Relaxed structures from a DFT study of As on O's site in TiO2 (I41/amd)

They can include metastable forms and reference structures, such as a clean host or a free molecule. Learned potentials proposed many of the starting structures, and made any amorphous part.

A periodic cell (AsO47Ti24, charge +1), relaxed in HSE06:
72
Lattice="0 0 9.58 -7.5551 7.5551 0 -9.4438 -1.8888 4.79" pbc="T T T"
As -1.047 0.886 0.901
Ti -3.797 2.905 1.227
Ti -7.335 6.359 1.225
O -9.345 6.871 1.539
O -5.686 2.901 1.633
O -11.283 6.593 3.122
O -7.576 2.744 3.19
O -3.82 2.763 3.206
O -7.505 6.497 3.169
Ti -5.654 -0.956 3.585
Ti -9.45 2.713 3.615
Ti -5.691 2.819 3.603
Ti -9.412 6.567 3.614
O -1.862 0.982 3.941
O -5.664 0.922 4.005
O -13.161 4.727 3.99
O -9.423 4.707 3.958
O -5.617 4.703 4.011
O -9.447 0.806 4.23
O -13.339 2.87 5.536
O -9.45 6.628 5.498
O -5.642 -0.954 5.551
O -5.718 2.823 5.571
O -9.384 2.922 5.565
Ti -1.921 1.026 5.904
Ti -5.651 0.929 5.967
Ti -13.131 4.729 5.973
Ti -5.627 4.69 5.987
Ti -9.406 4.801 5.969
Ti -9.417 1.202 6.193
O -3.811 1.004 6.345
O -7.565 0.905 6.436
O -11.293 4.733 6.4
O -15.032 4.774 6.402
O -7.534 4.766 6.392
O -11.423 1.391 6.53
O -1.932 0.8 7.775
O -5.638 4.619 7.943
O -9.421 4.734 7.94
O -5.638 0.92 7.956
O -13.18 4.72 7.964
O -9.447 1.011 8.055
Ti -7.542 4.648 8.343
Ti -7.498 0.905 8.391
Ti -11.398 0.999 8.399
Ti -3.752 0.974 8.355
Ti -15.063 4.704 8.415
Ti -11.306 4.75 8.4
O -7.548 -0.969 8.791
O -7.507 2.785 8.785
O -3.684 2.834 8.809
O -7.362 6.525 8.786
O -11.33 6.639 8.81
O -11.339 2.895 8.862
O -7.689 4.606 10.332
O -7.507 0.907 10.36
O -11.38 0.98 10.372
O -3.815 0.995 10.378
O -15.09 4.704 10.358
O -11.221 4.77 10.396
Ti -7.578 -0.975 10.769
Ti -7.555 2.749 10.792
Ti -11.302 2.891 10.8
Ti -11.416 6.658 10.766
O -9.439 -0.926 11.122
O -5.653 -0.945 11.169
O -9.439 2.728 11.228
O -13.193 2.884 11.194
O -7.529 -0.977 12.724
O -11.31 2.8 12.789
Ti -9.445 -1.104 13.067
Ti -13.215 2.83 13.163

A periodic cell (AsO47Ti24, net moment 1 μB), relaxed in HSE06:
72
Lattice="0 0 9.58 -7.5551 7.5551 0 -9.4438 -1.8888 4.79" pbc="T T T"
As -1.135 0.941 0.993
Ti -3.731 2.951 1.218
Ti -7.514 6.384 1.241
O -5.622 2.698 1.6
O -9.487 6.16 1.679
O -7.537 2.882 3.135
O -3.782 2.791 3.199
O -7.54 6.529 3.209
O -11.334 6.677 3.181
Ti -5.662 -0.92 3.568
Ti -9.426 2.818 3.559
Ti -5.659 2.824 3.579
Ti -9.454 6.569 3.586
O -5.7 0.95 4.014
O -9.305 0.993 4.012
O -1.866 0.96 3.974
O -13.185 4.719 3.976
O -9.469 4.742 4.03
O -5.62 4.709 3.999
O -5.658 -0.944 5.547
O -13.363 2.871 5.549
O -9.427 2.94 5.542
O -5.715 2.822 5.567
O -9.474 6.63 5.562
Ti -1.822 0.959 5.934
Ti -5.679 0.953 5.981
Ti -9.414 1.158 6.031
Ti -5.657 4.704 5.971
Ti -13.225 4.763 5.969
Ti -9.447 4.789 5.997
O -7.567 0.877 6.39
O -3.792 0.973 6.385
O -11.345 4.732 6.406
O -15.124 4.812 6.395
O -7.549 4.769 6.394
O -11.393 1.41 6.477
O -1.909 0.94 7.852
O -13.227 4.722 7.935
O -5.652 4.673 7.936
O -5.667 0.923 7.953
O -9.443 1.001 7.987
O -9.455 4.75 7.978
Ti -3.754 0.955 8.283
Ti -7.556 0.936 8.376
Ti -11.336 0.972 8.388
Ti -15.112 4.732 8.391
Ti -11.353 4.724 8.367
Ti -7.542 4.73 8.351
O -7.556 -0.966 8.789
O -7.528 2.79 8.761
O -11.329 2.868 8.824
O -7.433 6.555 8.817
O -11.353 6.655 8.842
O -3.793 2.791 8.855
O -7.578 0.911 10.346
O -11.334 0.959 10.346
O -7.499 4.594 10.321
O -3.072 0.945 10.434
O -15.057 4.706 10.361
O -11.455 4.705 10.357
Ti -7.523 -0.973 10.785
Ti -11.321 2.822 10.785
Ti -7.518 2.752 10.763
Ti -11.284 6.512 10.792
O -9.423 -0.956 11.125
O -5.62 -0.84 11.161
O -13.219 2.791 11.198
O -9.443 2.838 11.179
O -7.512 -0.98 12.722
O -11.332 2.793 12.765
Ti -9.461 -0.943 13.159
Ti -13.231 2.846 13.15

A periodic cell (AsO47Ti24, charge -1), relaxed in HSE06:
72
Lattice="0 0 9.58 -7.5551 7.5551 0 -9.4438 -1.8888 4.79" pbc="T T T"
Ti -3.75 2.872 1.212
Ti -7.43 6.37 1.262
O -5.66 2.826 1.618
O -9.53 6.249 1.669
O -7.555 2.888 3.15
O -3.795 2.758 3.199
O -7.515 6.484 3.205
O -11.36 6.703 3.198
Ti -9.47 6.58 3.541
Ti -5.688 -0.932 3.573
Ti -9.448 2.808 3.559
Ti -5.672 2.83 3.58
O -1.841 0.961 3.949
O -5.715 0.949 4.013
O -9.321 1.007 4.002
O -13.188 4.731 3.984
O -5.597 4.704 4.009
O -9.467 4.764 4.006
O -13.327 2.866 5.536
O -9.475 2.964 5.515
O -5.674 -0.947 5.56
O -5.685 2.824 5.57
O -9.475 6.643 5.552
As -10.234 -0.94 5.843
Ti -1.839 0.975 5.933
Ti -5.594 0.936 5.978
Ti -13.178 4.73 5.967
Ti -5.646 4.686 5.98
Ti -9.434 4.815 5.971
Ti -9.313 1.195 6.071
O -7.507 0.967 6.417
O -3.777 0.97 6.373
O -15.074 4.721 6.407
O -11.331 4.746 6.398
O -7.548 4.75 6.379
O -11.415 1.334 6.47
O -1.905 0.94 7.855
O -13.206 4.73 7.95
O -5.65 4.672 7.94
O -5.622 0.895 7.967
O -9.412 1.052 7.999
O -9.441 4.713 7.957
Ti -7.554 4.734 8.348
Ti -7.514 0.941 8.392
Ti -3.743 0.946 8.389
Ti -11.342 0.962 8.356
Ti -15.094 4.725 8.407
Ti -11.337 4.721 8.386
O -7.557 -0.967 8.784
O -7.472 2.781 8.771
O -3.734 2.83 8.813
O -11.335 2.854 8.806
O -7.433 6.544 8.791
O -11.282 6.614 8.816
O -11.357 0.957 10.334
O -7.604 4.587 10.299
O -11.445 4.699 10.342
O -7.537 0.907 10.36
O -3.698 0.948 10.388
O -15.087 4.699 10.361
Ti -7.568 -0.984 10.791
Ti -11.332 2.837 10.765
Ti -7.537 2.76 10.77
Ti -11.324 6.583 10.795
O -9.436 -0.943 11.102
O -5.666 -0.952 11.192
O -13.221 2.805 11.19
O -9.452 2.808 11.167
O -7.554 -0.965 12.734
O -11.336 2.829 12.747
Ti -9.466 -0.945 13.2
Ti -13.226 2.835 13.162

A periodic cell (AsO47Ti24, charge +7), relaxed in DD-RSH-CAM:
72
Lattice="0 0 9.58 -7.5551 7.5551 0 -9.4438 -1.8888 4.79" pbc="T T T"
Ti -3.913 2.84 1.194
Ti -7.76 6.384 1.209
O -5.742 2.83 1.65
O -9.501 6.694 1.561
O -7.549 6.583 3.078
O -11.283 6.694 3.143
O -7.652 2.713 3.163
O -3.847 2.858 3.185
Ti -5.471 -0.929 3.525
Ti -9.504 3.178 3.494
Ti -5.756 2.813 3.57
Ti -9.401 6.777 3.6
O -7.623 -0.841 3.777
O -1.821 1.031 4.026
O -5.741 4.707 3.981
O -13.128 4.768 4.018
O -9.456 4.865 3.98
O -5.592 0.958 4.055
O -9.427 -0.667 5.406
O -9.467 2.777 5.37
As -7.608 -0.837 5.487
O -5.831 -0.904 5.606
O -13.338 2.851 5.568
O -5.705 2.875 5.583
O -9.384 6.681 5.551
Ti -1.861 1.058 5.947
Ti -13.054 4.6 5.947
Ti -5.45 1.126 5.964
Ti -5.652 4.739 5.997
Ti -9.408 4.848 5.991
Ti -9.681 1.167 6.193
O -15.245 5.145 6.164
O -7.589 0.7 6.257
O -11.439 0.991 6.432
O -3.707 0.958 6.388
O -7.577 4.705 6.397
O -11.314 4.757 6.358
O -13.306 4.689 7.845
O -5.693 1.031 7.886
O -9.437 1.136 7.948
O -9.482 4.711 7.909
O -5.695 4.795 7.931
O -1.893 1.079 7.974
Ti -7.56 4.627 8.309
Ti -7.524 1.018 8.427
Ti -3.829 1.016 8.424
Ti -11.511 1.059 8.43
Ti -15.106 4.627 8.418
Ti -11.351 4.758 8.378
O -7.563 -0.922 8.754
O -7.535 2.843 8.788
O -11.411 2.89 8.805
O -3.822 2.874 8.817
O -7.697 6.534 8.814
O -11.369 6.652 8.785
O -7.599 0.952 10.294
O -3.885 0.973 10.329
O -15.11 4.723 10.272
O -11.411 4.784 10.324
O -11.338 1.001 10.36
O -7.551 4.679 10.385
Ti -7.549 -0.941 10.563
Ti -11.366 6.635 10.698
Ti -7.623 2.793 10.813
Ti -11.369 2.896 10.772
O -13.245 2.869 11.208
O -9.484 2.962 11.155
O -9.329 -0.969 11.271
O -5.796 -0.925 11.288
O -11.33 2.807 12.74
Ti -9.623 -1.235 13.067
Ti -13.243 2.853 13.139

A periodic cell (AsO47Ti24, charge +6, net moment 1 μB), relaxed in DD-RSH-CAM:
72
Lattice="0 0 9.58 -7.5551 7.5551 0 -9.4438 -1.8888 4.79" pbc="T T T"
Ti -3.797 2.844 1.138
Ti -7.534 6.292 1.168
O -5.673 2.804 1.596
O -9.391 6.618 1.624
O -7.578 2.714 3.122
O -3.813 2.807 3.146
O -11.355 6.64 3.136
O -7.552 6.689 3.234
Ti -9.475 2.83 3.482
Ti -9.616 6.427 3.543
Ti -5.672 -0.983 3.577
Ti -5.709 2.749 3.568
O -1.579 0.948 3.87
O -9.422 4.677 3.916
O -5.676 0.915 3.994
O -13.191 4.715 3.987
O -5.687 4.662 3.968
O -9.454 0.765 4.188
O -5.73 -0.96 5.516
O -13.227 2.833 5.533
O -5.715 2.822 5.536
O -9.438 2.941 5.528
O -9.533 6.652 5.454
Ti -5.694 0.907 5.913
Ti -13.203 4.711 5.926
Ti -2.005 0.998 5.996
Ti -9.467 1.263 5.958
Ti -5.642 4.669 5.975
Ti -9.471 4.854 6.003
O -7.61 0.942 6.415
O -3.817 0.945 6.351
O -11.302 0.98 6.423
O -15.144 4.687 6.425
O -11.329 4.755 6.383
O -7.549 4.815 6.39
O -5.644 0.908 7.928
O -1.902 0.964 7.86
O -13.184 4.745 7.937
O -9.422 4.828 7.91
O -5.675 4.757 7.928
As -9.444 -0.945 7.956
O -9.448 0.866 8.021
Ti -7.383 1.127 8.334
Ti -7.525 4.728 8.273
Ti -3.774 0.982 8.367
Ti -11.52 1.151 8.367
Ti -14.922 4.513 8.366
Ti -11.292 4.805 8.359
O -7.865 -0.949 8.658
O -7.572 2.877 8.709
O -3.796 2.837 8.776
O -11.307 2.89 8.758
O -11.312 6.638 8.783
O -7.543 6.784 8.976
O -7.47 0.902 10.244
O -11.436 0.929 10.262
O -3.728 0.96 10.306
O -7.565 4.614 10.32
O -15.013 4.737 10.262
O -11.292 4.732 10.325
Ti -11.308 6.647 10.703
Ti -7.443 -1 10.786
Ti -7.53 2.701 10.793
Ti -11.358 2.884 10.764
O -9.445 -0.939 11.124
O -5.63 -0.942 11.14
O -9.452 2.747 11.18
O -13.223 2.835 11.181
O -7.541 -0.977 12.651
O -11.323 2.789 12.717
Ti -9.445 -0.944 12.926
Ti -13.222 2.832 13.148

A periodic cell (AsO47Ti24, charge +5), relaxed in DD-RSH-CAM:
72
Lattice="0 0 9.58 -7.5551 7.5551 0 -9.4438 -1.8888 4.79" pbc="T T T"
Ti -3.782 2.839 1.151
Ti -7.539 6.299 1.196
O -5.668 2.807 1.608
O -9.407 6.598 1.615
O -7.571 2.725 3.131
O -3.79 2.784 3.15
O -11.341 6.65 3.14
O -7.552 6.585 3.214
Ti -9.468 2.827 3.501
Ti -9.566 6.443 3.545
Ti -5.662 -0.98 3.568
Ti -5.683 2.751 3.573
O -1.509 0.945 3.831
O -9.437 4.675 3.933
O -5.671 0.917 3.998
O -13.187 4.718 3.988
O -5.658 4.66 3.983
O -9.449 0.769 4.188
O -5.73 -0.959 5.518
O -13.227 2.833 5.533
O -5.704 2.823 5.546
O -9.441 2.94 5.534
O -9.529 6.655 5.46
Ti -5.688 0.907 5.93
Ti -13.216 4.716 5.938
Ti -1.972 0.993 5.985
Ti -9.462 1.255 5.986
Ti -5.642 4.67 5.978
Ti -9.475 4.848 6.006
O -3.808 0.945 6.354
O -11.313 0.996 6.411
O -7.594 0.963 6.405
O -15.133 4.669 6.412
O -11.334 4.755 6.395
O -7.552 4.811 6.398
As -9.443 -0.944 7.693
O -5.659 0.896 7.932
O -1.902 0.962 7.857
O -13.209 4.767 7.94
O -9.428 4.816 7.918
O -5.676 4.766 7.933
O -9.448 0.972 8.004
Ti -7.435 1.115 8.334
Ti -7.531 4.729 8.29
Ti -3.786 0.978 8.357
Ti -11.463 1.138 8.367
Ti -14.979 4.527 8.366
Ti -11.318 4.803 8.362
O -7.934 -0.948 8.619
O -7.545 2.879 8.725
O -3.8 2.834 8.777
O -11.338 2.893 8.773
O -11.315 6.635 8.787
O -7.547 6.78 8.978
O -7.476 0.9 10.25
O -11.424 0.922 10.265
O -3.729 0.959 10.308
O -7.571 4.614 10.326
O -15.025 4.743 10.266
O -11.303 4.731 10.335
Ti -11.313 6.647 10.719
Ti -7.476 -0.995 10.774
Ti -7.525 2.707 10.799
Ti -11.358 2.884 10.767
O -9.445 -0.939 11.145
O -5.64 -0.942 11.144
O -9.45 2.749 11.189
O -13.222 2.834 11.188
O -7.542 -0.975 12.648
O -11.322 2.784 12.722
Ti -9.445 -0.945 12.955
Ti -13.221 2.832 13.157

A periodic cell (AsO47Ti24, charge +4, net moment 1 μB), relaxed in DD-RSH-CAM:
72
Lattice="0 0 9.58 -7.5551 7.5551 0 -9.4438 -1.8888 4.79" pbc="T T T"
As -1.63 0.954 0.849
Ti -3.921 2.958 1.192
Ti -7.37 6.321 1.27
O -5.681 2.76 1.603
O -9.386 6.844 1.556
O -3.758 2.897 3.124
O -11.305 6.558 3.116
O -7.559 2.79 3.168
O -7.553 6.529 3.162
Ti -5.664 -0.965 3.6
Ti -5.679 2.84 3.615
Ti -9.454 2.875 3.58
Ti -9.437 6.609 3.639
O -5.631 0.939 4.004
O -1.882 0.96 3.962
O -13.191 4.707 4.018
O -9.443 4.715 4.001
O -5.65 4.714 4.028
O -9.419 0.849 4.178
O -5.658 -0.952 5.532
O -9.454 6.635 5.526
O -13.189 2.838 5.582
O -5.712 2.828 5.551
O -9.43 2.928 5.594
Ti -5.675 0.945 5.923
Ti -1.918 0.97 5.949
Ti -5.663 4.709 5.992
Ti -13.155 4.757 5.98
Ti -9.417 4.813 6.029
Ti -9.299 1.219 6.052
O -11.299 0.74 6.344
O -7.552 0.873 6.395
O -3.822 0.959 6.355
O -15.061 4.738 6.414
O -11.308 4.757 6.43
O -7.547 4.759 6.44
O -1.958 0.937 7.822
O -5.702 0.942 7.935
O -9.458 1.026 7.949
O -13.205 4.725 7.956
O -5.672 4.737 7.966
O -9.424 4.796 7.968
Ti -3.863 0.954 8.253
Ti -7.565 0.903 8.403
Ti -11.36 0.987 8.444
Ti -15.063 4.708 8.416
Ti -11.328 4.746 8.372
Ti -7.536 4.665 8.374
O -7.583 -0.961 8.804
O -7.563 2.829 8.802
O -3.849 2.81 8.823
O -11.321 2.864 8.822
O -11.396 6.642 8.828
O -7.514 6.721 8.995
O -7.586 0.911 10.334
O -11.36 0.952 10.329
O -3.458 0.947 10.374
O -7.541 4.623 10.387
O -15.089 4.712 10.354
O -11.291 4.724 10.383
Ti -7.574 -0.993 10.773
Ti -7.598 2.714 10.795
Ti -11.347 2.831 10.793
Ti -11.461 6.503 10.774
O -9.452 -0.944 11.189
O -5.672 -0.893 11.164
O -13.217 2.828 11.217
O -9.453 2.804 11.228
O -7.54 -0.966 12.723
O -11.323 2.778 12.757
Ti -9.45 -0.943 13.065
Ti -13.223 2.829 13.152

A periodic cell (AsO47Ti24, charge +3), relaxed in DD-RSH-CAM:
72
Lattice="0 0 9.58 -7.5551 7.5551 0 -9.4438 -1.8888 4.79" pbc="T T T"
As -1.337 0.955 0.83
Ti -3.942 2.849 1.184
Ti -7.342 6.36 1.286
O -5.709 2.861 1.624
O -9.414 6.968 1.573
O -3.757 2.886 3.115
O -11.305 6.556 3.114
O -7.566 2.785 3.184
O -7.544 6.524 3.164
Ti -5.676 -0.973 3.611
Ti -9.459 2.847 3.593
Ti -5.679 2.842 3.621
Ti -9.447 6.609 3.635
O -5.627 0.935 4.001
O -1.869 0.959 3.951
O -13.188 4.704 4.028
O -9.43 4.709 3.999
O -5.638 4.715 4.036
O -9.427 0.858 4.169
O -5.655 -0.963 5.54
O -9.454 6.628 5.512
O -13.157 2.81 5.574
O -5.699 2.83 5.555
O -9.454 2.911 5.592
Ti -5.62 0.927 5.935
Ti -1.945 0.982 5.919
Ti -13.123 4.708 5.982
Ti -5.648 4.7 6.001
Ti -9.406 4.798 6.015
Ti -9.257 1.19 6.091
O -3.814 0.965 6.341
O -11.307 0.613 6.36
O -7.519 0.895 6.414
O -15.036 4.704 6.418
O -11.293 4.754 6.427
O -7.539 4.759 6.44
O -1.948 0.906 7.746
O -5.664 0.937 7.938
O -9.44 1.048 7.966
O -13.193 4.73 7.966
O -5.662 4.729 7.975
O -9.412 4.774 7.962
Ti -3.8 0.953 8.343
Ti -7.506 0.926 8.418
Ti -11.35 0.981 8.442
Ti -15.048 4.71 8.427
Ti -7.534 4.696 8.385
Ti -11.307 4.752 8.394
O -7.564 -0.952 8.805
O -7.534 2.843 8.815
O -3.774 2.821 8.8
O -11.317 2.867 8.812
O -11.325 6.63 8.81
O -7.509 6.709 8.969
O -7.545 0.925 10.344
O -11.367 0.962 10.315
O -3.91 0.95 10.348
O -15.101 4.711 10.352
O -11.28 4.746 10.371
O -7.612 4.653 10.386
Ti -7.576 -0.986 10.769
Ti -7.607 2.744 10.801
Ti -11.348 2.881 10.782
Ti -11.481 6.621 10.763
O -5.694 -0.964 11.189
O -9.441 -0.923 11.164
O -13.212 2.844 11.213
O -9.454 2.792 11.228
O -7.553 -0.962 12.732
O -11.32 2.804 12.749
Ti -9.464 -0.938 13.037
Ti -13.208 2.821 13.175

A periodic cell (AsO47Ti24, charge +2, net moment 1 μB), relaxed in DD-RSH-CAM:
72
Lattice="0 0 9.58 -7.5551 7.5551 0 -9.4438 -1.8888 4.79" pbc="T T T"
As -1.427 0.805 0.909
Ti -3.798 3.003 1.216
Ti -7.337 6.284 1.301
O -9.359 6.687 1.547
O -5.66 2.775 1.615
O -11.284 6.59 3.121
O -7.565 2.769 3.162
O -3.796 2.839 3.18
O -7.521 6.54 3.224
Ti -5.666 -0.939 3.579
Ti -5.674 2.822 3.596
Ti -9.443 2.854 3.584
Ti -9.414 6.614 3.636
O -5.656 0.937 4.007
O -1.91 0.968 3.956
O -13.176 4.731 3.998
O -9.436 4.706 3.972
O -5.633 4.707 4.019
O -9.466 0.745 4.268
O -5.65 -0.935 5.528
O -13.303 2.892 5.545
O -9.454 6.626 5.516
O -5.717 2.825 5.556
O -9.392 2.922 5.56
Ti -1.896 0.996 5.919
Ti -5.706 0.95 5.955
Ti -5.649 4.704 5.977
Ti -13.158 4.783 5.982
Ti -9.407 4.795 6.003
Ti -9.444 1.201 6.099
O -7.591 0.883 6.416
O -3.826 0.985 6.361
O -11.303 4.758 6.423
O -7.541 4.759 6.4
O -11.388 1.319 6.462
O -15.012 4.804 6.455
O -1.955 0.923 7.789
O -5.674 0.912 7.934
O -5.648 4.674 7.935
O -9.42 4.766 7.939
O -9.467 0.967 7.999
O -13.162 4.735 7.977
Ti -3.809 0.985 8.258
Ti -7.556 0.902 8.372
Ti -11.372 1.005 8.383
Ti -15.051 4.725 8.434
Ti -7.529 4.663 8.359
Ti -11.317 4.752 8.381
O -7.554 -0.974 8.809
O -7.525 2.765 8.759
O -3.828 2.822 8.839
O -11.317 2.885 8.857
O -7.395 6.566 8.85
O -11.359 6.675 8.856
O -7.572 0.895 10.339
O -11.357 0.964 10.342
O -7.63 4.546 10.295
O -3.244 1.022 10.396
O -15.056 4.711 10.369
O -11.279 4.743 10.394
Ti -7.579 -0.969 10.784
Ti -7.554 2.72 10.773
Ti -11.317 2.813 10.798
Ti -11.411 6.517 10.78
O -9.457 -0.973 11.15
O -5.636 -0.86 11.16
O -13.201 2.838 11.208
O -9.452 2.76 11.236
O -7.529 -0.965 12.71
O -11.316 2.772 12.779
Ti -9.493 -1.087 13.088
Ti -13.231 2.852 13.145

A periodic cell (AsO47Ti24, charge +1), relaxed in DD-RSH-CAM:
72
Lattice="0 0 9.58 -7.5551 7.5551 0 -9.4438 -1.8888 4.79" pbc="T T T"
As -1.022 0.855 0.916
Ti -3.802 2.907 1.224
Ti -7.325 6.34 1.23
O -9.345 6.862 1.549
O -5.686 2.883 1.64
O -11.279 6.596 3.11
O -7.57 2.755 3.178
O -3.818 2.775 3.197
O -7.502 6.494 3.16
Ti -5.658 -0.958 3.585
Ti -9.444 2.733 3.611
Ti -5.684 2.815 3.605
Ti -9.41 6.579 3.617
O -5.667 0.921 4.015
O -1.868 0.98 3.956
O -13.161 4.728 3.999
O -9.423 4.716 3.971
O -5.618 4.702 4.022
O -9.432 0.818 4.235
O -5.658 -0.951 5.541
O -13.312 2.869 5.529
O -9.442 6.634 5.496
O -5.701 2.823 5.562
O -9.409 2.933 5.555
Ti -1.923 1.024 5.917
Ti -5.657 0.933 5.969
Ti -13.132 4.734 5.971
Ti -5.629 4.692 5.985
Ti -9.411 4.803 5.969
Ti -9.426 1.221 6.179
O -7.571 0.929 6.448
O -3.815 0.988 6.355
O -15.026 4.736 6.413
O -11.297 4.751 6.411
O -7.535 4.752 6.397
O -11.423 1.362 6.535
O -1.933 0.847 7.783
O -5.643 0.913 7.946
O -5.636 4.634 7.932
O -9.418 4.73 7.93
O -9.449 1.018 8.038
O -13.174 4.728 7.955
Ti -7.537 4.644 8.337
Ti -7.506 0.906 8.389
Ti -11.392 1.002 8.4
Ti -3.761 0.971 8.355
Ti -15.056 4.701 8.418
Ti -11.302 4.75 8.401
O -7.552 -0.972 8.799
O -7.503 2.778 8.793
O -3.712 2.835 8.817
O -7.377 6.514 8.789
O -11.319 6.64 8.817
O -11.34 2.892 8.867
O -7.666 4.595 10.319
O -15.084 4.705 10.348
O -7.526 0.906 10.354
O -11.372 0.978 10.365
O -3.798 0.993 10.364
O -11.241 4.771 10.383
Ti -7.579 -0.971 10.767
Ti -7.559 2.745 10.789
Ti -11.308 2.885 10.796
Ti -11.422 6.659 10.762
O -9.441 -0.944 11.136
O -5.656 -0.935 11.178
O -9.442 2.747 11.237
O -13.194 2.875 11.204
O -7.531 -0.983 12.714
O -11.307 2.797 12.775
Ti -9.446 -1.105 13.071
Ti -13.21 2.827 13.163

A periodic cell (AsO47Ti24, net moment 1 μB), relaxed in DD-RSH-CAM:
72
Lattice="0 0 9.58 -7.5551 7.5551 0 -9.4438 -1.8888 4.79" pbc="T T T"
As -1.156 0.944 1.079
Ti -3.732 2.987 1.219
Ti -7.527 6.351 1.238
O -5.619 2.713 1.607
O -9.486 6.135 1.685
O -7.528 2.871 3.121
O -3.776 2.794 3.185
O -7.529 6.503 3.205
O -11.311 6.67 3.167
Ti -5.656 -0.917 3.552
Ti -9.424 2.83 3.555
Ti -5.651 2.822 3.578
Ti -9.443 6.576 3.58
O -5.673 0.95 4.018
O -9.316 1.028 4.043
O -1.88 0.96 4.015
O -13.179 4.72 3.984
O -5.617 4.702 4.01
O -9.452 4.753 4.039
O -5.675 -0.936 5.534
O -13.348 2.883 5.537
O -9.469 2.965 5.545
O -5.712 2.824 5.556
O -9.459 6.637 5.559
Ti -1.805 0.962 5.942
Ti -5.678 0.951 5.975
Ti -9.427 1.204 6.03
Ti -5.658 4.704 5.965
Ti -13.235 4.784 5.964
Ti -9.455 4.808 5.997
O -7.59 0.892 6.391
O -3.807 0.967 6.391
O -15.14 4.802 6.391
O -11.357 4.769 6.413
O -7.553 4.76 6.407
O -11.403 1.42 6.486
O -5.673 0.922 7.932
O -1.934 0.944 7.852
O -13.232 4.722 7.92
O -5.651 4.673 7.926
O -9.44 1.035 7.989
O -9.46 4.745 7.962
Ti -3.751 0.946 8.273
Ti -7.541 4.717 8.348
Ti -7.556 0.931 8.368
Ti -11.33 0.962 8.38
Ti -15.118 4.734 8.389
Ti -11.363 4.712 8.362
O -7.56 -0.97 8.785
O -7.517 2.78 8.773
O -11.347 2.863 8.83
O -7.445 6.522 8.836
O -3.809 2.781 8.877
O -11.367 6.659 8.862
O -7.548 0.905 10.333
O -11.337 0.963 10.339
O -7.525 4.576 10.322
O -15.058 4.709 10.346
O -11.434 4.691 10.339
O -3.008 0.942 10.434
Ti -7.527 -0.973 10.783
Ti -7.52 2.736 10.762
Ti -11.328 2.805 10.783
Ti -11.276 6.474 10.795
O -9.412 -0.946 11.108
O -5.593 -0.858 11.158
O -13.224 2.796 11.207
O -9.446 2.808 11.194
O -7.47 -0.974 12.69
O -11.335 2.803 12.75
Ti -13.236 2.85 13.146
Ti -9.464 -0.946 13.166

A periodic cell (AsO47Ti24, charge -1), relaxed in DD-RSH-CAM:
72
Lattice="0 0 9.58 -7.5551 7.5551 0 -9.4438 -1.8888 4.79" pbc="T T T"
Ti -3.753 2.871 1.211
Ti -7.431 6.355 1.265
O -5.66 2.831 1.627
O -9.532 6.26 1.683
O -7.555 2.878 3.142
O -3.8 2.767 3.189
O -7.515 6.485 3.195
O -11.365 6.694 3.19
Ti -9.472 6.582 3.544
Ti -5.687 -0.934 3.576
Ti -9.447 2.811 3.557
Ti -5.671 2.829 3.581
O -5.708 0.947 4.023
O -9.333 1.014 4.01
O -1.854 0.964 3.962
O -13.198 4.731 3.998
O -5.606 4.703 4.02
O -9.464 4.767 4.014
O -13.307 2.863 5.526
O -9.475 2.972 5.507
O -9.467 6.644 5.544
O -5.684 -0.947 5.555
O -5.673 2.825 5.56
As -10.202 -0.94 5.835
Ti -1.845 0.974 5.933
Ti -5.598 0.938 5.981
Ti -13.181 4.728 5.968
Ti -5.646 4.688 5.98
Ti -9.434 4.817 5.972
Ti -9.315 1.208 6.074
O -7.506 0.989 6.429
O -3.779 0.963 6.385
O -15.072 4.693 6.42
O -7.546 4.744 6.389
O -11.332 4.754 6.406
O -11.416 1.321 6.484
O -1.906 0.943 7.846
O -13.204 4.73 7.943
O -9.44 4.715 7.945
O -5.649 4.671 7.931
O -5.624 0.897 7.958
O -9.412 1.055 7.99
Ti -7.552 4.732 8.346
Ti -7.513 0.942 8.392
Ti -3.743 0.945 8.39
Ti -11.344 0.966 8.357
Ti -15.093 4.72 8.406
Ti -11.334 4.723 8.384
O -7.554 -0.968 8.791
O -7.478 2.779 8.782
O -3.734 2.832 8.82
O -11.337 2.855 8.814
O -7.438 6.538 8.798
O -11.284 6.614 8.825
O -7.532 0.905 10.35
O -11.357 0.959 10.327
O -7.602 4.579 10.291
O -11.43 4.7 10.331
O -3.713 0.947 10.374
O -15.09 4.698 10.35
Ti -7.568 -0.983 10.785
Ti -11.332 2.836 10.764
Ti -7.538 2.758 10.771
Ti -11.328 6.58 10.795
O -9.437 -0.943 11.105
O -5.667 -0.963 11.202
O -13.22 2.813 11.197
O -9.451 2.806 11.177
O -7.553 -0.958 12.721
O -11.336 2.837 12.735
Ti -9.461 -0.944 13.182
Ti -13.223 2.835 13.162
